Pr5Cr2Sb (I4/mcm)

The starting structure is that of Er5Pd2Bi (I4/mcm), with Er replaced by Pr, Pd replaced by Cr, and Bi replaced by Sb.

VASP relaxed the atoms and the lattice in PBE, with PBE PAW potentials (Cr_pv, Sb, Pr_3), a 520 eV cutoff, Gaussian smearing of 0.1 eV and 5×5×5 k-points along the computed cell's own vectors. The spins are collinear and spin–orbit coupling is left out, so no moment has an orbital part. An atom's moment is the part within a sphere round it, so the atoms' moments needn't add up to the cell's. In a test, such moments on V to Ni lay typically 0.2 to 0.4 μB from measured ordered moments. In a test, a search of spin orders like the one below ended with antiparallel spins for three in four known antiferromagnets, and with parallel ones for seven in eight ferromagnets.

Computing times, on virtual CPUs of a shared Intel Xeon server
Method | k-points | Work | Runs | Total CPU time
PBE (VASP) | 5×5×5 | 1 cell of 16 atoms, relaxed | 6 | 4.8 h
A total includes any relaxation, mostly from another method's geometry, and further runs for band edges, spin states, other properties or references, whose cells and meshes can differ.

The 4f electrons of Pr are frozen in the core, as in Pr³⁺, so no computed moment includes theirs. By Hund's rules the free ion has 3.2 μB, from spin and orbit together, and a crystal's field can lower that. The PBE formation energy is against the pure elements, each relaxed by the same method, and has no fitted corrections. In a test on known compounds, such values lay typically 0.05 eV per atom from measured enthalpies, and over 0.18 in one case of ten. It doesn't show whether the crystal is stable against other compounds.

Property | Method and value
Net spin moment of the 16-atom cell, without the 4f electrons of Pr | PBE gives 11.10 μB
Formation energy | PBE gives −0.043 eV/atom
Volume | PBE gives 29.22 Å³ per atom

In PBE the state given has parallel spins, and no gap or one of under 0.1 eV. Its spins started with sizes of 3 μB on Cr. The crystal was first relaxed from a start with parallel spins, and two other patterns of signs were then tried at that geometry. The first state is the one given. The nearest other had antiparallel spins that cancel, and lay 144 meV per atom of Cr above it. An order that wasn't tried may lie lower. The relaxation kept the symmetry of the atoms and their starting spins. Any distortions of under 0.02 Å were then averaged out.

The crystal is tetragonal, I4/mcm (No. 140), with a = 8.142 Å, c = 14.107 Å. These and the sites are of the conventional cell, and the computed one has 16 atoms.

Element | Site | Position | Spin moment in PBE, without the 4f electrons of Pr (μB)
Cr | 8h | 0.1311, 0.3689, 0 | 3.29
Sb | 4a | 0, 0, 1/4 | 0.04
Pr | 4c | 0, 0, 0 | −0.25
Pr | 16l | 0.3382, 0.1618, 0.1451 | −0.15